Relaxed structures: Nb4C2SeSTe2

Biaxial strain was applied to Nb4C2SeSTe2 in the (100) plane. Positive strain is tensile. Indices refer to the conventional cell of the ordered crystal (Cm). On the hexagonal axes of the simpler crystal in which Se and S aren't told apart, (100) is of the type {0001}. The atoms and the rest of the lattice relaxed, so that the only stress is the imposed one.

Nb4C2SeSTe2 (Cm), +0.5% biaxial strain in the (100) plane, relaxed in r2SCAN+D3(BJ):
{"group": "Cm", "cell": {"a": 19.362, "b": 3.366, "c": 5.822, "beta": 107.49}, "sites": [["C", "2a", 0.4385, 0, 0.1051], ["C", "2a", 0.4391, 0.5, 0.6061], ["Nb", "2a", 0.0026, 0.5, 0.4989], ["Nb", "2a", 0.0028, 0, 0.0064], ["Nb", "2a", 0.3791, 0.5, 0.2127], ["Nb", "2a", 0.38, 0, 0.7132], ["S", "2a", 0.0886, 0, 0.4221], ["Se", "2a", 0.0967, 0.5, 0.9297], ["Te", "2a", 0.2672, 0.5, 0.7663], ["Te", "2a", 0.2672, 0, 0.2683]]}

Nb4C2SeSTe2 (Cm), +0.5% biaxial strain in the (100) plane, relaxed in rVV10:
{"group": "Cm", "cell": {"a": 19.598, "b": 3.41, "c": 5.899, "beta": 107.5}, "sites": [["C", "2a", 0.0608, 0, 0.7278], ["C", "2a", 0.0615, 0.5, 0.228], ["Nb", "2a", 0.1195, 0.5, 0.9524], ["Nb", "2a", 0.1205, 0, 0.4542], ["Nb", "2a", 0.4974, 0.5, 0.0011], ["Nb", "2a", 0.4975, 0, 0.4938], ["S", "2a", 0.4114, 0.5, 0.245], ["Se", "2a", 0.4027, 0, 0.736], ["Te", "2a", 0.2333, 0.5, 0.7341], ["Te", "2a", 0.2333, 0, 0.2321]]}

Nb4C2SeSTe2 (Cm), +0.5% biaxial strain in the (100) plane, relaxed in HSE06+D3(BJ):
{"group": "Cm", "cell": {"a": 18.726, "b": 3.302, "c": 5.714, "beta": 107.77}, "sites": [["C", "2a", 0.0606, 0, 0.3938], ["C", "2a", 0.0613, 0.5, 0.8947], ["Nb", "2a", 0.1219, 0.5, 0.2888], ["Nb", "2a", 0.1229, 0, 0.7894], ["Nb", "2a", 0.4953, 0.5, 0.9919], ["Nb", "2a", 0.4953, 0, 0.4988], ["S", "2a", 0.4061, 0.5, 0.5726], ["Se", "2a", 0.3982, 0, 0.0649], ["Te", "2a", 0.238, 0.5, 0.7365], ["Te", "2a", 0.2381, 0, 0.2397]]}

Nb4C2SeSTe2 (Cm), +1% biaxial strain in the (100) plane, relaxed in r2SCAN+D3(BJ):
{"group": "Cm", "cell": {"a": 19.328, "b": 3.383, "c": 5.851, "beta": 107.61}, "sites": [["C", "2a", 0.0609, 0, 0.728], ["C", "2a", 0.0615, 0.5, 0.228], ["Nb", "2a", 0.1198, 0.5, 0.953], ["Nb", "2a", 0.1208, 0, 0.4542], ["Nb", "2a", 0.4972, 0.5, 0.0012], ["Nb", "2a", 0.4974, 0, 0.4934], ["S", "2a", 0.4116, 0.5, 0.2453], ["Se", "2a", 0.4035, 0, 0.7367], ["Te", "2a", 0.2325, 0.5, 0.7334], ["Te", "2a", 0.2326, 0, 0.2314]]}

Nb4C2SeSTe2 (Cm), +1% biaxial strain in the (100) plane, relaxed in rVV10:
{"group": "Cm", "cell": {"a": 19.558, "b": 3.427, "c": 5.928, "beta": 107.63}, "sites": [["C", "2a", 0.0608, 0, 0.7279], ["C", "2a", 0.0615, 0.5, 0.228], ["Nb", "2a", 0.1194, 0.5, 0.9524], ["Nb", "2a", 0.1205, 0, 0.4541], ["Nb", "2a", 0.4974, 0.5, 0.0015], ["Nb", "2a", 0.4976, 0, 0.4935], ["S", "2a", 0.4115, 0.5, 0.2451], ["Se", "2a", 0.4029, 0, 0.7361], ["Te", "2a", 0.2331, 0.5, 0.7341], ["Te", "2a", 0.2331, 0, 0.2319]]}

Nb4C2SeSTe2 (Cm), +1% biaxial strain in the (100) plane, relaxed in HSE06+D3(BJ):
{"group": "Cm", "cell": {"a": 18.68, "b": 3.319, "c": 5.743, "beta": 107.87}, "sites": [["C", "2a", 0.0607, 0, 0.7275], ["C", "2a", 0.0614, 0.5, 0.228], ["Nb", "2a", 0.1218, 0.5, 0.955], ["Nb", "2a", 0.1228, 0, 0.456], ["Nb", "2a", 0.4954, 0.5, 0.9991], ["Nb", "2a", 0.4954, 0, 0.4919], ["S", "2a", 0.4063, 0.5, 0.24], ["Se", "2a", 0.3984, 0, 0.732], ["Te", "2a", 0.2378, 0.5, 0.7389], ["Te", "2a", 0.238, 0, 0.2362]]}

Nb4C2SeSTe2 (Cm), +1.5% biaxial strain in the (100) plane, relaxed in r2SCAN+D3(BJ):
{"group": "Cm", "cell": {"a": 19.296, "b": 3.4, "c": 5.88, "beta": 107.74}, "sites": [["C", "2a", 0.061, 0, 0.728], ["C", "2a", 0.0615, 0.5, 0.228], ["Nb", "2a", 0.1197, 0.5, 0.953], ["Nb", "2a", 0.1208, 0, 0.4541], ["Nb", "2a", 0.4972, 0.5, 0.0016], ["Nb", "2a", 0.4975, 0, 0.4931], ["S", "2a", 0.4117, 0.5, 0.2454], ["Se", "2a", 0.4037, 0, 0.7369], ["Te", "2a", 0.2323, 0, 0.2312], ["Te", "2a", 0.2324, 0.5, 0.7332]]}

Nb4C2SeSTe2 (Cm), +1.5% biaxial strain in the (100) plane, relaxed in rVV10:
{"group": "Cm", "cell": {"a": 19.52, "b": 3.444, "c": 5.958, "beta": 107.76}, "sites": [["C", "2a", 0.0609, 0, 0.728], ["C", "2a", 0.0616, 0.5, 0.2281], ["Nb", "2a", 0.1193, 0.5, 0.9524], ["Nb", "2a", 0.1204, 0, 0.454], ["Nb", "2a", 0.4975, 0.5, 0.0019], ["Nb", "2a", 0.4977, 0, 0.4932], ["S", "2a", 0.4116, 0.5, 0.2452], ["Se", "2a", 0.4031, 0, 0.7362], ["Te", "2a", 0.233, 0.5, 0.7339], ["Te", "2a", 0.233, 0, 0.2317]]}

Nb4C2SeSTe2 (Cm), +1.5% biaxial strain in the (100) plane, relaxed in HSE06+D3(BJ):
{"group": "Cm", "cell": {"a": 18.655, "b": 3.335, "c": 5.771, "beta": 108.01}, "sites": [["C", "2a", 0.0607, 0, 0.7276], ["C", "2a", 0.0614, 0.5, 0.228], ["Nb", "2a", 0.1217, 0.5, 0.955], ["Nb", "2a", 0.1227, 0, 0.4559], ["Nb", "2a", 0.4954, 0.5, 0.9995], ["Nb", "2a", 0.4955, 0, 0.4916], ["S", "2a", 0.4065, 0.5, 0.2401], ["Se", "2a", 0.3987, 0, 0.732], ["Te", "2a", 0.2376, 0.5, 0.7389], ["Te", "2a", 0.2377, 0, 0.2361]]}

Nb4C2SeSTe2 (Cm), +1.5% biaxial strain in the (100) plane, other dimensions held, relaxed in r2SCAN+D3(BJ):
{"group": "Cm", "cell": {"a": 19.425, "b": 3.4, "c": 5.88, "beta": 107.6}, "sites": [["C", "2a", 0.061, 0, 0.7281], ["C", "2a", 0.0615, 0.5, 0.228], ["Nb", "2a", 0.1194, 0.5, 0.9526], ["Nb", "2a", 0.1204, 0, 0.4537], ["Nb", "2a", 0.4976, 0.5, 0.0019], ["Nb", "2a", 0.498, 0, 0.4937], ["S", "2a", 0.4128, 0.5, 0.2465], ["Se", "2a", 0.4047, 0, 0.7379], ["Te", "2a", 0.2313, 0, 0.2302], ["Te", "2a", 0.2313, 0.5, 0.732]]}

Nb4C2SeSTe2 (Cm), +1.5% biaxial strain in the (100) plane, other dimensions held, relaxed in rVV10:
{"group": "Cm", "cell": {"a": 19.667, "b": 3.444, "c": 5.958, "beta": 107.61}, "sites": [["C", "2a", 0.0609, 0, 0.728], ["C", "2a", 0.0616, 0.5, 0.228], ["Nb", "2a", 0.1189, 0.5, 0.9519], ["Nb", "2a", 0.12, 0, 0.4536], ["Nb", "2a", 0.4979, 0.5, 0.0023], ["Nb", "2a", 0.4982, 0, 0.4938], ["S", "2a", 0.4127, 0.5, 0.2465], ["Se", "2a", 0.4041, 0, 0.7373], ["Te", "2a", 0.2318, 0, 0.2306], ["Te", "2a", 0.2318, 0.5, 0.7325]]}

Nb4C2SeSTe2 (Cm), +1.5% biaxial strain in the (100) plane, other dimensions held, relaxed in HSE06+D3(BJ):
{"group": "Cm", "cell": {"a": 18.773, "b": 3.335, "c": 5.771, "beta": 107.89}, "sites": [["C", "2a", 0.0607, 0, 0.7276], ["C", "2a", 0.0614, 0.5, 0.228], ["Nb", "2a", 0.1214, 0.5, 0.9546], ["Nb", "2a", 0.1224, 0, 0.4557], ["Nb", "2a", 0.4958, 0.5, 0.9999], ["Nb", "2a", 0.4959, 0, 0.492], ["S", "2a", 0.4074, 0.5, 0.2411], ["Se", "2a", 0.3995, 0, 0.7328], ["Te", "2a", 0.2367, 0.5, 0.7378], ["Te", "2a", 0.2368, 0, 0.2351]]}
